Crystal record: NbMoSe3Te (P3m1)

NbMoSe3Te was modelled from WMoSe3Te (P3m1; itself made from WSe2 by substitution) by replacing W by Nb.

VASP relaxed the cell in PBE+D3(BJ), with PBE PAW potentials (Se, Nb_sv, Mo_sv, Te), a 450 eV cutoff, Gaussian smearing of 0.1 eV.

Computing times, on virtual CPUs of a shared server
Method | k-points | One run
PBE+D3(BJ) (VASP) | 14×14×3 | 2.8 min on 1 CPU
One run is the wall time to compute the 6-atom cell from scratch, at fixed geometry with those k-points, plus any analysis of its bands, orbitals and charges, which differs between methods.

The density of states is a broadened average over interpolated bands, and can be 20% or more from the value at the Fermi level itself.

The crystal is trigonal (P3m1). Its primitive cell in extended XYZ format, in Å:
6
Lattice="3.3924 0 0 -1.6962 2.9379 0 0 0 12.9436" pbc="T T T"
Se 1.696 0.979 11.275
Se 0 0 5.07
Se 1.696 0.979 8.002
Mo 0 0 9.637
Te 0 0 1.438
Nb 1.696 0.979 3.409

Formation energy (eV/atom): PBE+D3(BJ) gives −0.620
Volume per atom (Å³): PBE+D3(BJ) gives 21.50
Density of states at E_F (states/eV per atom): PBE+D3(BJ) gives 0.89

It has no band gap in PBE+D3(BJ).